Relaxed structures: VSn3S7Se

Biaxial strain was applied to VSn3S7Se in the (0001) plane. Positive strain is tensile. Indices refer to the conventional cell of the ordered crystal (P3m1). The atoms and the rest of the lattice relaxed, so that the only stress is the imposed one.

VSn3S7Se (P3m1), spin-polarized, unstable to distortion according to a learned potential, relaxed in rev-vdW-DF2 (VASP):
{"group": "P3m1", "cell": {"a": 3.622, "c": 23.395}, "sites": [["S", "1a", 0, 0, 0.3698], ["S", "1b", "1/3", "2/3", 0.0128], ["S", "1b", "1/3", "2/3", 0.2411], ["S", "1b", "1/3", "2/3", 0.4957], ["S", "1b", "1/3", "2/3", 0.7503], ["S", "1c", "2/3", "1/3", 0.1211], ["S", "1c", "2/3", "1/3", 0.6244], ["Se", "1a", 0, 0, 0.8867], ["Sn", "1a", 0, 0, 0.5601], ["Sn", "1c", "2/3", "1/3", 0.3055], ["Sn", "1c", "2/3", "1/3", 0.815], ["V", "1a", 0, 0, 0.0674]]}

VSn3S7Se (P3m1), -2% biaxial strain in the (0001) plane, spin-polarized, relaxed in rev-vdW-DF2 (VASP):
{"group": "P3m1", "cell": {"a": 3.55, "c": 23.804}, "sites": [["S", "1a", 0, 0, 0.3702], ["S", "1b", "1/3", "2/3", 0.012], ["S", "1b", "1/3", "2/3", 0.2416], ["S", "1b", "1/3", "2/3", 0.4958], ["S", "1b", "1/3", "2/3", 0.75], ["S", "1c", "2/3", "1/3", 0.1218], ["S", "1c", "2/3", "1/3", 0.6244], ["Se", "1a", 0, 0, 0.8863], ["Sn", "1a", 0, 0, 0.5601], ["Sn", "1c", "2/3", "1/3", 0.3059], ["Sn", "1c", "2/3", "1/3", 0.8146], ["V", "1a", 0, 0, 0.0673]]}

VSn3S7Se (P3m1), -1% biaxial strain in the (0001) plane, spin-polarized, relaxed in rev-vdW-DF2 (VASP):
{"group": "P3m1", "cell": {"a": 3.586, "c": 23.621}, "sites": [["S", "1a", 0, 0, 0.37], ["S", "1b", "1/3", "2/3", 0.0124], ["S", "1b", "1/3", "2/3", 0.2415], ["S", "1b", "1/3", "2/3", 0.4958], ["S", "1b", "1/3", "2/3", 0.7502], ["S", "1c", "2/3", "1/3", 0.1215], ["S", "1c", "2/3", "1/3", 0.6243], ["Se", "1a", 0, 0, 0.8864], ["Sn", "1a", 0, 0, 0.5601], ["Sn", "1c", "2/3", "1/3", 0.3057], ["Sn", "1c", "2/3", "1/3", 0.8147], ["V", "1a", 0, 0, 0.0674]]}

VSn3S7Se (P3m1), +1% biaxial strain in the (0001) plane, spin-polarized, relaxed in rev-vdW-DF2 (VASP):
{"group": "P3m1", "cell": {"a": 3.658, "c": 23.16}, "sites": [["S", "1a", 0, 0, 0.3695], ["S", "1b", "1/3", "2/3", 0.0131], ["S", "1b", "1/3", "2/3", 0.2405], ["S", "1b", "1/3", "2/3", 0.4957], ["S", "1b", "1/3", "2/3", 0.7506], ["S", "1c", "2/3", "1/3", 0.1204], ["S", "1c", "2/3", "1/3", 0.6247], ["Se", "1a", 0, 0, 0.8873], ["Sn", "1a", 0, 0, 0.5603], ["Sn", "1c", "2/3", "1/3", 0.3051], ["Sn", "1c", "2/3", "1/3", 0.8155], ["V", "1a", 0, 0, 0.0672]]}

VSn3S7Se (P3m1), +2% biaxial strain in the (0001) plane, spin-polarized, relaxed in rev-vdW-DF2 (VASP):
{"group": "P3m1", "cell": {"a": 3.694, "c": 22.948}, "sites": [["S", "1a", 0, 0, 0.3694], ["S", "1b", "1/3", "2/3", 0.0137], ["S", "1b", "1/3", "2/3", 0.2402], ["S", "1b", "1/3", "2/3", 0.4957], ["S", "1b", "1/3", "2/3", 0.7507], ["S", "1c", "2/3", "1/3", 0.1196], ["S", "1c", "2/3", "1/3", 0.6248], ["Se", "1a", 0, 0, 0.8875], ["Sn", "1a", 0, 0, 0.5604], ["Sn", "1c", "2/3", "1/3", 0.3049], ["Sn", "1c", "2/3", "1/3", 0.8157], ["V", "1a", 0, 0, 0.0671]]}

VSn3S7Se (P3m1), +2% biaxial strain in the (0001) plane, other dimensions held, spin-polarized, relaxed in rev-vdW-DF2 (VASP):
{"group": "P3m1", "cell": {"a": 3.694, "c": 23.392}, "sites": [["S", "1a", 0, 0, 0.3678], ["S", "1b", "1/3", "2/3", 0.0149], ["S", "1b", "1/3", "2/3", 0.2409], ["S", "1b", "1/3", "2/3", 0.4967], ["S", "1b", "1/3", "2/3", 0.7521], ["S", "1c", "2/3", "1/3", 0.1192], ["S", "1c", "2/3", "1/3", 0.6236], ["Se", "1a", 0, 0, 0.8865], ["Sn", "1a", 0, 0, 0.5603], ["Sn", "1c", "2/3", "1/3", 0.3044], ["Sn", "1c", "2/3", "1/3", 0.816], ["V", "1a", 0, 0, 0.0675]]}
